Relaxed structures: WSTe

In WSTe, every W atom was replaced by Ta or Pt. Each began in the structure of WSTe, and the atoms and the lattice relaxed within its symmetry.

PtSTe (P-6m2), held on the lattice of WSTe, relaxed in PBE+D3(BJ) (VASP):
{"group": "P-6m2", "cell": {"a": 3.312, "c": 12.972}, "sites": [["Pt", "1b", 0, 0, 0.5], ["Pt", "1c", "1/3", "2/3", 0], ["S", "2g", 0, 0, 0.1157], ["Te", "2h", "1/3", "2/3", 0.3458]]}
